Crystal record: Zr2TiIr2RhIn3 (Amm2)

This crystal was derived from Zr3Ir2RhAl3 (P-62m) by replacing Al by In, then replacing 33.3% of the Zr by Ti in an ordered pattern.

Method
Structure relaxed by r2SCAN in our DFT code. Relaxed separately: the hybrid HSE06 (our DFT code), PBEsol (our DFT code) and the machine-learned potential PET-MAD-S 1.6.

Computing times, on virtual CPUs of a shared AMD EPYC server
Method | k-points | One run
r2SCAN (our DFT code) | 5×5×11 | 1.8 min on 1 CPU
r2SCAN (VASP) | 5×5×11 | not given
PBEsol (our DFT code) | 5×5×11 | 64 s on 1 CPU
rMS-RPBEl (VASP) | 5×5×11 | not given
r2SCAN+SOC (our DFT code) | 5×5×11 | 1.9 min on 2 CPUs
HSE06 (our DFT code) | 5×5×10 | 62 s on 8 CPUs
PET-MAD-S 1.6 | n/a | under 1 s on 1 CPU
One run is the wall time to compute the 9-atom cell from scratch, at fixed geometry with those k-points, plus any analysis of its bands, orbitals and charges, which differs between methods.

HSE06 tends to make a metal's bands too wide and its moments too large, so a GGA is often nearer to measurement. The density of states is a broadened average over interpolated bands, and can be 20% or more from the value at the Fermi level itself. A review of the runs doubts the density of states, as the average over energy may be far from the value at the Fermi level itself, and can even change the other way.

Structure
data_Zr2TiIr2RhIn3
_symmetry_space_group_name_H-M 'Amm2'
_symmetry_Int_Tables_number 38
_cell_length_a 3.207
_cell_length_b 13.126
_cell_length_c 7.771
_cell_angle_alpha 90
_cell_angle_beta 90
_cell_angle_gamma 90
loop_
_atom_site_label
_atom_site_fract_x
_atom_site_fract_y
_atom_site_fract_z
In1 0.5 0 0.7129
In2 0.5 0.1341 0.1443
Ti1 0 0 0.3959
Zr1 0 0.3028 0.3096
Rh1 0 0 0.9894
Ir1 0.5 0.1654 0.497

Stability
At 0 K, PET-MAD-S 1.6 finds no imaginary vibration in a supercell of 36 atoms. Its r2SCAN energy of mixing from Zr3Ir2RhIn3 and Ti3Ir2RhIn3 in the P-62m structure is +14 meV/atom.

Properties
Property | r2SCAN | HSE06 | PBEsol | PET-MAD-S 1.6
Formation energy (eV/atom) | −0.696 | −0.768 | −0.608 | −0.679
Volume per atom (Å³) | 18.17 | 17.98 | 17.77 | 18.17
Bulk modulus (GPa) | n/a | n/a | n/a | 141
Density of states within 0.4 eV of E_F (states/eV per atom) | 0.43 | 0.25 | 0.55 | n/a

It has no band gap in r2SCAN. It has none in HSE06 either.